Relaxed structures: TaRuCoCu

In TaRuCoCu, every Cu atom was replaced by Al or Ni. Each began in the structure of TaRuCoCu, and the atoms and the lattice relaxed within its symmetry.

TaRuCoCu (Pmmm), spin-polarized, relaxed in AM05 (VASP):
{"group": "Pmmm", "cell": {"a": 3.505, "b": 3.831, "c": 3.834}, "sites": [["Co", "1f", 0.5, 0.5, 0], ["Cu", "1g", 0, 0.5, 0.5], ["Ru", "1d", 0.5, 0, 0.5], ["Ta", "1a", 0, 0, 0]]}

TaRuCoCu (Pmmm), spin-polarized, relaxed in SOGGA (VASP):
{"group": "Pmmm", "cell": {"a": 3.508, "b": 3.824, "c": 3.828}, "sites": [["Co", "1f", 0.5, 0.5, 0], ["Cu", "1g", 0, 0.5, 0.5], ["Ru", "1d", 0.5, 0, 0.5], ["Ta", "1a", 0, 0, 0]]}

TaRuCoCu (Pmmm), spin-polarized, relaxed in r2SCAN (GPAW):
{"group": "Pmmm", "cell": {"a": 3.56, "b": 3.822, "c": 3.915}, "sites": [["Co", "1d", 0.5, 0, 0.5], ["Cu", "1g", 0, 0.5, 0.5], ["Ru", "1f", 0.5, 0.5, 0], ["Ta", "1a", 0, 0, 0]]}

TaRuCoAl (Pmmm), spin-polarized, relaxed in AM05 (VASP):
{"group": "Pmmm", "cell": {"a": 3.055, "b": 4.193, "c": 4.244}, "sites": [["Al", "1g", 0, 0.5, 0.5], ["Co", "1f", 0.5, 0.5, 0], ["Ru", "1d", 0.5, 0, 0.5], ["Ta", "1a", 0, 0, 0]]}

TaRuCoAl (Pmmm), spin-polarized, relaxed in SOGGA (VASP):
{"group": "Pmmm", "cell": {"a": 3.049, "b": 4.194, "c": 4.246}, "sites": [["Al", "1g", 0, 0.5, 0.5], ["Co", "1f", 0.5, 0.5, 0], ["Ru", "1d", 0.5, 0, 0.5], ["Ta", "1a", 0, 0, 0]]}

TaRuCoAl (Pmmm), spin-polarized, relaxed in r2SCAN (GPAW):
{"group": "Pmmm", "cell": {"a": 3.065, "b": 4.275, "c": 4.283}, "sites": [["Al", "1g", 0, 0.5, 0.5], ["Co", "1f", 0.5, 0.5, 0], ["Ru", "1d", 0.5, 0, 0.5], ["Ta", "1a", 0, 0, 0]]}

TaRuCoNi (Pmmm), spin-polarized, relaxed in AM05 (VASP):
{"group": "Pmmm", "cell": {"a": 3.655, "b": 3.71, "c": 3.713}, "sites": [["Co", "1d", 0.5, 0, 0.5], ["Ni", "1g", 0, 0.5, 0.5], ["Ru", "1f", 0.5, 0.5, 0], ["Ta", "1a", 0, 0, 0]]}

TaRuCoNi (Pmmm), spin-polarized, relaxed in SOGGA (VASP):
{"group": "Pmmm", "cell": {"a": 3.658, "b": 3.707, "c": 3.707}, "sites": [["Co", "1f", 0.5, 0.5, 0], ["Ni", "1g", 0, 0.5, 0.5], ["Ru", "1d", 0.5, 0, 0.5], ["Ta", "1a", 0, 0, 0]]}

TaRuCoNi (Pmmm), spin-polarized, relaxed in r2SCAN (GPAW) (doubtful):
{"group": "Pmmm", "cell": {"a": 3.673, "b": 3.759, "c": 3.788}, "sites": [["Co", "1g", 0, 0.5, 0.5], ["Ni", "1f", 0.5, 0.5, 0], ["Ru", "1d", 0.5, 0, 0.5], ["Ta", "1a", 0, 0, 0]]}

TaRuCoAl (Pmmm), held on the lattice of TaRuCoCu, spin-polarized, relaxed in PBEsol (our DFT code):
{"group": "Pmmm", "cell": {"a": 3.517, "b": 3.833, "c": 3.835}, "sites": [["Al", "1g", 0, 0.5, 0.5], ["Co", "1d", 0.5, 0, 0.5], ["Ru", "1f", 0.5, 0.5, 0], ["Ta", "1a", 0, 0, 0]]}

TaRuCoAl (Pmmm), held on the lattice of TaRuCoCu, spin-polarized, relaxed in AM05 (VASP):
{"group": "Pmmm", "cell": {"a": 3.505, "b": 3.831, "c": 3.834}, "sites": [["Al", "1g", 0, 0.5, 0.5], ["Co", "1f", 0.5, 0.5, 0], ["Ru", "1d", 0.5, 0, 0.5], ["Ta", "1a", 0, 0, 0]]}

TaRuCoAl (Pmmm), held on the lattice of TaRuCoCu, spin-polarized, relaxed in SOGGA (VASP):
{"group": "Pmmm", "cell": {"a": 3.508, "b": 3.824, "c": 3.828}, "sites": [["Al", "1g", 0, 0.5, 0.5], ["Co", "1f", 0.5, 0.5, 0], ["Ru", "1d", 0.5, 0, 0.5], ["Ta", "1a", 0, 0, 0]]}

TaRuCoAl (Pmmm), held on the lattice of TaRuCoCu, spin-polarized, relaxed in r2SCAN (GPAW):
{"group": "Pmmm", "cell": {"a": 3.56, "b": 3.822, "c": 3.915}, "sites": [["Al", "1g", 0, 0.5, 0.5], ["Co", "1d", 0.5, 0, 0.5], ["Ru", "1f", 0.5, 0.5, 0], ["Ta", "1a", 0, 0, 0]]}
